Crystal record: C14N2H6SeS (P1)

C14N2H6SeS was modelled from C7NH3S (P1) by replacing 50% of the S by Se in an ordered pattern.

Method
r2SCAN+D3(BJ): meta-GGA DFT (our DFT code), gave the structure
HSE06+D3(BJ): hybrid DFT (VASP), at the r2SCAN+D3(BJ) geometry

Computing times, on virtual CPUs of a shared AMD EPYC server
Method | k-points | One run
r2SCAN+D3(BJ) (our DFT code) | 6×4×2 | 99 s on 1 CPU
r2SCAN+rVV10 (VASP) | 6×4×2 | not given
HSE06+D3(BJ) (VASP) | 4×2×1 | not given
DD-RSH-CAM (VASP) | 4×2×1 | not given
One run is the wall time to compute the 24-atom cell from scratch, at fixed geometry with those k-points, plus any analysis of its bands, orbitals and charges, which differs between methods. One run of DD-RSH-CAM (VASP) leaves out the run for its permittivity.

The formation energy's elemental references include diamond-cubic C and the S8 molecule.

Structure
The crystal is triclinic (P1). Its primitive cell in extended XYZ format, in Å:
24
Lattice="3.6723 1.0748 -0.2847 1.8433 6.6563 0.0135 -1.0703 0.1625 12.243" pbc="T T T"
H 2.699 2.512 10.929
H 0.44 3.859 11.796
H 0.642 3.481 9.37
H 1.06 4.685 5.05
H 3.831 3.663 2.949
H 3.594 3.297 5.372
C 2.646 1.518 10.508
C 0.63 6.007 11.661
C 0.57 4.705 11.131
C 0.687 4.482 9.774
C 0.874 5.561 8.901
C 1.195 6.577 6.939
C 2.766 1.286 9.151
C -0.467 0.103 5.495
C 1.265 5.666 4.643
C 1.396 5.893 3.281
C 5.265 7.167 0.56
C 3.47 1.608 2.459
C 3.61 2.682 3.342
C 3.474 2.461 4.692
N 1.012 5.444 7.542
N 3.57 1.683 1.099
Se 3.003 2.53 7.782
S 1.298 4.773 1.969

Stability
At 0 K, r2SCAN+D3(BJ) finds no imaginary vibration at the zone centre, though rVV10 in our DFT code finds almost no stiffness against one strain. In r2SCAN+D3(BJ) it is unstable against its elements.

Properties
Band gap (eV): r2SCAN+D3(BJ) gives 1.60, HSE06+D3(BJ) gives 2.16
Formation energy (eV/atom): r2SCAN+D3(BJ) gives 0.038
Volume per atom (Å³): r2SCAN+D3(BJ) gives 11.37
Harmonic-mean electron mass (m_e): r2SCAN+D3(BJ) gives 0.441

In r2SCAN+D3(BJ) the gap is indirect; the valence edge is mainly C p; the conduction edge is mainly C p.